Tetragonal V2Se8I from first principles

V2Se8I was modelled from Ta2Se8I (I422) by replacing Ta by V.

How was it computed?
Structure relaxed by PBE in the program GPAW. Relaxed separately: the machine-learned potential PET-MAD-S 1.6.

Computing times, on virtual CPUs of a shared server
Method | k-points | One run
PBE (GPAW) | 5×5×5 | 6.3 min on 8 CPUs
PET-MAD-S 1.6 | n/a | under 1 s on 1 CPU
One run is the wall time to compute the 22-atom cell from scratch, at fixed geometry with those k-points, plus any analysis of its bands, orbitals and charges, which differs between methods.

The formation energy's elemental references include the I2 molecule.

Where are the atoms?
The crystal is tetragonal, I422 (No. 97), with a = 9.763 Å, c = 12.555 Å. Its sites are Se 16k (0.046, 0.299, 0.3690), 16k (0.321, 0.113, 0.1191); I 4e (0, 0, 0.1621); V 4d (0, 1/2, 1/4), 4c (0, 1/2, 0).

What does the calculation predict?
Property | PBE | PET-MAD-S 1.6
Formation energy (eV/atom) | −0.457 | −0.499
Volume per atom (Å³) | 27.20 | 26.93
Bulk modulus (GPa) | n/a | 21

It has no band gap in PBE.

What is known of its stability?
At 0 K, PET-MAD-S 1.6 finds no imaginary vibration at the zone centre.